Relaxed structures: LaAuS2

In LaAuS2, every Au atom was replaced by Cu, In or Hg. Each began in the structure of LaAuS2, and the atoms and the lattice relaxed within its symmetry.

LaAuS2 (Pmma), relaxed in N12 (VASP):
{"group": "Pmma", "cell": {"a": 5.882, "b": 5.774, "c": 5.773}, "sites": [["Au", "2b", 0, 0.5, 0], ["La", "2e", 0.25, 0, 0.7528], ["S", "2e", 0.25, 0, 0.2502], ["S", "2f", 0.25, 0.5, 0.6896]]}

LaAuS2 (Pmma), relaxed in r2SCAN+SOC (our DFT code):
{"group": "Pmma", "cell": {"a": 5.937, "b": 5.866, "c": 5.841}, "sites": [["Au", "2b", 0, 0.5, 0], ["La", "2e", 0.25, 0, 0.7512], ["S", "2e", 0.25, 0, 0.252], ["S", "2f", 0.25, 0.5, 0.6921]]}

LaAuS2 (Pmma), relaxed in HISS (our DFT code):
{"group": "Pmma", "cell": {"a": 5.957, "b": 5.853, "c": 5.828}, "sites": [["Au", "2b", 0, 0.5, 0], ["La", "2e", 0.25, 0, 0.7484], ["S", "2e", 0.25, 0, 0.2491], ["S", "2f", 0.25, 0.5, 0.6942]]}

LaCuS2 (Pmma), relaxed in r2SCAN (our DFT code):
{"group": "Pmma", "cell": {"a": 5.844, "b": 5.806, "c": 5.858}, "sites": [["Cu", "2b", 0, 0.5, 0], ["La", "2e", 0.25, 0, 0.7484], ["S", "2e", 0.25, 0, 0.2464], ["S", "2f", 0.25, 0.5, 0.7302]]}

LaCuS2 (Pmma), relaxed in PBEsol (our DFT code):
{"group": "Pmma", "cell": {"a": 5.762, "b": 5.721, "c": 5.782}, "sites": [["Cu", "2b", 0, 0.5, 0], ["La", "2e", 0.25, 0, 0.7498], ["S", "2e", 0.25, 0, 0.2455], ["S", "2f", 0.25, 0.5, 0.7245]]}

LaCuS2 (Pmma), relaxed in HSE06 (our DFT code):
{"group": "Pmma", "cell": {"a": 5.862, "b": 5.79, "c": 5.853}, "sites": [["Cu", "2b", 0, 0.5, 0], ["La", "2e", 0.25, 0, 0.7474], ["S", "2e", 0.25, 0, 0.2444], ["S", "2f", 0.25, 0.5, 0.7274]]}

LaInS2 (Pmma), unstable to distortion according to a learned potential, relaxed in PBEsol (our DFT code):
{"group": "Pmma", "cell": {"a": 6.003, "b": 5.489, "c": 5.825}, "sites": [["In", "2b", 0, 0.5, 0], ["La", "2e", 0.25, 0, 0.7268], ["S", "2e", 0.25, 0, 0.2184], ["S", "2f", 0.25, 0.5, 0.5847]]}

LaInS2 (Pmma), unstable to distortion according to a learned potential, relaxed in r2SCAN+SOC (our DFT code):
{"group": "Pmma", "cell": {"a": 6.104, "b": 5.568, "c": 5.999}, "sites": [["In", "2b", 0, 0.5, 0], ["La", "2e", 0.25, 0, 0.7214], ["S", "2e", 0.25, 0, 0.2126], ["S", "2f", 0.25, 0.5, 0.596]]}

LaInS2 (Pmma), unstable to distortion according to a learned potential, relaxed in HSE06 (our DFT code):
{"group": "Pmma", "cell": {"a": 6.139, "b": 5.542, "c": 5.968}, "sites": [["In", "2b", 0, 0.5, 0], ["La", "2e", 0.25, 0, 0.7193], ["S", "2e", 0.25, 0, 0.2096], ["S", "2f", 0.25, 0.5, 0.5927]]}

LaHgS2 (Pmma), unstable to distortion according to a learned potential, relaxed in PBEsol (our DFT code):
{"group": "Pmma", "cell": {"a": 5.916, "b": 5.634, "c": 5.783}, "sites": [["Hg", "2b", 0, 0.5, 0], ["La", "2e", 0.25, 0, 0.7403], ["S", "2e", 0.25, 0, 0.2345], ["S", "2f", 0.25, 0.5, 0.6288]]}

LaHgS2 (Pmma), unstable to distortion according to a learned potential, relaxed in N12 (VASP):
{"group": "Pmma", "cell": {"a": 5.985, "b": 5.61, "c": 5.831}, "sites": [["Hg", "2b", 0, 0.5, 0], ["La", "2e", 0.25, 0, 0.7406], ["S", "2e", 0.25, 0, 0.2325], ["S", "2f", 0.25, 0.5, 0.6297]]}

LaHgS2 (Pmma), unstable to distortion according to a learned potential, relaxed in r2SCAN+SOC (our DFT code):
{"group": "Pmma", "cell": {"a": 6.0, "b": 5.738, "c": 5.884}, "sites": [["Hg", "2b", 0, 0.5, 0], ["La", "2e", 0.25, 0, 0.738], ["S", "2e", 0.25, 0, 0.2338], ["S", "2f", 0.25, 0.5, 0.6343]]}

LaHgS2 (Pmma), unstable to distortion according to a learned potential, relaxed in HSE06 (our DFT code):
{"group": "Pmma", "cell": {"a": 6.018, "b": 5.757, "c": 5.843}, "sites": [["Hg", "2b", 0, 0.5, 0], ["La", "2e", 0.25, 0, 0.7364], ["S", "2e", 0.25, 0, 0.2332], ["S", "2f", 0.25, 0.5, 0.6385]]}

LaHgS2 (Pmma), unstable to distortion according to a learned potential, relaxed in HISS (our DFT code):
{"group": "Pmma", "cell": {"a": 5.986, "b": 5.894, "c": 5.765}, "sites": [["Hg", "2b", 0, 0.5, 0], ["La", "2e", 0.25, 0, 0.7378], ["S", "2e", 0.25, 0, 0.2399], ["S", "2f", 0.25, 0.5, 0.6617]]}

LaHgS2 (Pmma), held on the lattice of LaAuS2, relaxed in r2SCAN (our DFT code):
{"group": "Pmma", "cell": {"a": 5.95, "b": 5.862, "c": 5.841}, "sites": [["Hg", "2b", 0, 0.5, 0], ["La", "2e", 0.25, 0, 0.7368], ["S", "2e", 0.25, 0, 0.2345], ["S", "2f", 0.25, 0.5, 0.6339]]}

LaHgS2 (Pmma), held on the lattice of LaAuS2, relaxed in PBEsol (our DFT code):
{"group": "Pmma", "cell": {"a": 5.831, "b": 5.766, "c": 5.768}, "sites": [["Hg", "2b", 0, 0.5, 0], ["La", "2e", 0.25, 0, 0.7398], ["S", "2e", 0.25, 0, 0.237], ["S", "2f", 0.25, 0.5, 0.6345]]}

LaHgS2 (Pmma), held on the lattice of LaAuS2, relaxed in r2SCAN+SOC (our DFT code):
{"group": "Pmma", "cell": {"a": 5.938, "b": 5.866, "c": 5.841}, "sites": [["Hg", "2b", 0, 0.5, 0], ["La", "2e", 0.25, 0, 0.738], ["S", "2e", 0.25, 0, 0.2364], ["S", "2f", 0.25, 0.5, 0.6392]]}

LaHgS2 (Pmma), held on the lattice of LaAuS2, relaxed in HSE06 (our DFT code):
{"group": "Pmma", "cell": {"a": 5.961, "b": 5.855, "c": 5.834}, "sites": [["Hg", "2b", 0, 0.5, 0], ["La", "2e", 0.25, 0, 0.7366], ["S", "2e", 0.25, 0, 0.2357], ["S", "2f", 0.25, 0.5, 0.6436]]}
